Crystal record: Mo3AsP2 (R32)

Mo3AsP2 was built from MoP (P-6m2) by replacing 33.3% of the P by As in an ordered pattern.

r2SCAN: meta-GGA DFT (VASP), gave the structure
HSE06: hybrid DFT (VASP), at the r2SCAN geometry
RPA@r2SCAN: random-phase approximation (VASP), at the r2SCAN geometry
SevenNet-l3i5: machine-learned potential, relaxed for itself

Computing times, on virtual CPUs of a shared Intel Xeon server
Method | k-points | One run
r2SCAN (VASP) | 8×8×8 | not given
r2SCAN (GPAW) | 8×8×8 | 8.2 min on 4 CPUs
SCAN (VASP) | 8×8×8 | not given
MS0 (VASP) | 8×8×8 | not given
HSE06 (VASP) | 8×8×8 | not given
RPA@r2SCAN (VASP) | n/a | not given
SevenNet-l3i5 | n/a | under 1 s on 1 CPU
One run is the wall time to compute the 6-atom cell from scratch, at fixed geometry with those k-points, plus any analysis of its bands, orbitals and charges, which differs between methods. HSE06 (VASP) takes its exact exchange from every second k-point along each axis. The RPA's time for a cell covers about twenty starts of its program, on the primitive cell and several k-meshes, which count as one run.

The formation energy's elemental references include orthorhombic P. The RPA's numerical error is about 5 meV per atom in a crystal with a clear gap and 15 in one without, or at times three times that, so it doesn't resolve smaller differences. HSE06 tends to make a metal's bands too wide and its moments too large, so a GGA is often nearer to measurement. The density of states is a broadened average over interpolated bands, and can be 20% or more from the value at the Fermi level itself.

data_Mo3AsP2
_symmetry_space_group_name_H-M 'R32'
_symmetry_Int_Tables_number 155
_cell_length_a 5.675
_cell_length_b 5.675
_cell_length_c 9.685
_cell_angle_alpha 90
_cell_angle_beta 90
_cell_angle_gamma 120
loop_
_atom_site_label
_atom_site_fract_x
_atom_site_fract_y
_atom_site_fract_z
As1 0 0 0
P1 0 0 0.3307
Mo1 0 0.676 0.5

At 0 K, SevenNet-l3i5 finds no imaginary vibration in a supercell of 48 atoms. Its r2SCAN energy of mixing from MoP and MoAs in the P-6m2 structure is +19 meV/atom. In RPA@r2SCAN (VASP), at the r2SCAN geometry, this crystal's energy of mixing from MoP and MoAs in the P-6m2 structure is 22.8 meV/atom.

Property | Method and value
Formation energy (eV/atom) | r2SCAN gives −0.542, RPA@r2SCAN gives −0.518, SevenNet-l3i5 gives −0.518
Volume per atom (Å³) | r2SCAN gives 15.01, SevenNet-l3i5 gives 15.24
Bulk modulus (GPa) | SevenNet-l3i5 gives 188
Density of states within 0.4 eV of E_F (states/eV per atom) | r2SCAN gives 0.41, HSE06 gives 0.32

It has no band gap in r2SCAN, and the states at the Fermi level are mainly Mo d. It has none in HSE06 either.